Relaxed structures: K2Sn2O3

In K2Sn2O3, one Sn atom in 8 was replaced by Ga, Sb or Bi. All runs used one cell of 28 atoms, in which the atoms and the lattice relaxed.

K2Sn2O3 (R-3m), relaxed in PBE (VASP):
{"group": "R-3m", "cell": {"a": 6.147, "c": 14.454}, "sites": [["K", "3a", 0, 0, 0], ["K", "3b", 0, 0, 0.5], ["O", "9d", 0, 0.5, 0.5], ["Sn", "6c", 0, 0, 0.2407]]}

K2Sn2O3 (R-3m), relaxed in r2SCAN (VASP):
{"group": "R-3m", "cell": {"a": 6.023, "c": 14.255}, "sites": [["K", "3a", 0, 0, 0], ["K", "3b", 0, 0, 0.5], ["O", "9d", 0, 0.5, 0.5], ["Sn", "6c", 0, 0, 0.2417]]}

Ga substituting for Sn in K2Sn2O3 (R-3m), 1 in 8, spin-polarized, relaxed in PBE (VASP):
{"group": "R3m", "cell": {"a": 12.243, "c": 14.459}, "sites": [["Ga", "3a", 0, 0, 0.2205], ["K", "3a", 0, 0, 0.4957], ["K", "3a", 0, 0, 0.9944], ["K", "9b", 0.0059, 0.5029, 0.0003], ["K", "9b", 0.1684, 0.3368, 0.836], ["O", "9b", 0.083, 0.1659, 0.1726], ["O", "9b", 0.1661, 0.083, 0.8341], ["O", "18c", 0, 0.25, 0.4995], ["Sn", "3a", 0, 0, 0.7583], ["Sn", "9b", 0.0002, 0.5001, 0.241], ["Sn", "9b", 0.0032, 0.5016, 0.7609]]}

Ga substituting for Sn in K2Sn2O3 (R-3m), 1 in 8, spin-polarized, relaxed in r2SCAN (VASP):
{"group": "R3m", "cell": {"a": 11.999, "c": 14.233}, "sites": [["Ga", "3a", 0, 0, 0.2228], ["K", "3a", 0, 0, 0.4951], ["K", "3a", 0, 0, 0.996], ["K", "9b", 0.0046, 0.5023, 0.0001], ["K", "9b", 0.1682, 0.3363, 0.8357], ["O", "9b", 0.083, 0.1659, 0.1723], ["O", "9b", 0.1663, 0.0831, 0.8335], ["O", "18c", 0.0834, 0.4167, 0.1664], ["Sn", "3a", 0, 0, 0.757], ["Sn", "9b", 0.0033, 0.5016, 0.7599], ["Sn", "9b", 0.1667, 0.3334, 0.5753]]}

Sb substituting for Sn in K2Sn2O3 (R-3m), 1 in 8, spin-polarized, relaxed in PBE (VASP):
{"group": "R3m", "cell": {"a": 12.227, "c": 14.334}, "sites": [["K", "3a", 0, 0, 0.4987], ["K", "3a", 0, 0, 0.9981], ["K", "9b", 0.0011, 0.5006, 0.5002], ["K", "9b", 0.1676, 0.3353, 0.3334], ["O", "9b", 0.0808, 0.1615, 0.1689], ["O", "9b", 0.1667, 0.0834, 0.8323], ["O", "18c", 0.0829, 0.4153, 0.1671], ["Sb", "3a", 0, 0, 0.243], ["Sn", "3a", 0, 0, 0.7566], ["Sn", "9b", 0.1671, 0.3342, 0.5755], ["Sn", "9b", 0.1673, 0.3346, 0.0902]]}

Sb substituting for Sn in K2Sn2O3 (R-3m), 1 in 8, spin-polarized, relaxed in r2SCAN (VASP):
{"group": "R3m", "cell": {"a": 11.977, "c": 14.139}, "sites": [["K", "3a", 0, 0, 0.4981], ["K", "3a", 0, 0, 0.9981], ["K", "9b", 0.0012, 0.5006, 0.5003], ["K", "9b", 0.1676, 0.3352, 0.3335], ["O", "9b", 0.0809, 0.1617, 0.1687], ["O", "9b", 0.1667, 0.0833, 0.8322], ["O", "18c", 0.0828, 0.4152, 0.1671], ["Sb", "3a", 0, 0, 0.2443], ["Sn", "3a", 0, 0, 0.7555], ["Sn", "9b", 0.1671, 0.3342, 0.0894], ["Sn", "9b", 0.1671, 0.3343, 0.5764]]}

Bi substituting for Sn in K2Sn2O3 (R-3m), 1 in 8, spin-polarized, relaxed in PBE (Quantum ESPRESSO):
{"group": "R3m", "cell": {"a": 12.298, "c": 14.357}, "sites": [["Bi", "3a", 0, 0, 0.2492], ["K", "3a", 0, 0, 0.0017], ["K", "3a", 0, 0, 0.5049], ["K", "9b", 0.1675, 0.3351, 0.8324], ["K", "9b", 0.1694, 0.3387, 0.3329], ["O", "9b", 0.0836, 0.1672, 0.164], ["O", "9b", 0.1671, 0.0836, 0.832], ["O", "18c", 0.0843, 0.4177, 0.1677], ["Sn", "3a", 0, 0, 0.7586], ["Sn", "9b", 0.1673, 0.3346, 0.5746], ["Sn", "9b", 0.1692, 0.3384, 0.0906]]}

Bi substituting for Sn in K2Sn2O3 (R-3m), 1 in 8, spin-polarized, relaxed in r2SCAN (VASP) (doubtful):
{"group": "R3m", "cell": {"a": 12.043, "c": 14.172}, "sites": [["Bi", "3a", 0, 0, 0.2514], ["K", "3a", 0, 0, 0.0017], ["K", "3a", 0, 0, 0.5037], ["K", "9b", 0.1673, 0.3347, 0.8326], ["K", "9b", 0.1694, 0.3387, 0.3329], ["O", "9b", 0.0837, 0.1674, 0.1646], ["O", "9b", 0.167, 0.0835, 0.832], ["O", "18c", 0.0001, 0.2492, 0.5007], ["Sn", "3a", 0, 0, 0.7572], ["Sn", "9b", 0.1673, 0.3346, 0.5758], ["Sn", "9b", 0.1689, 0.3379, 0.0895]]}
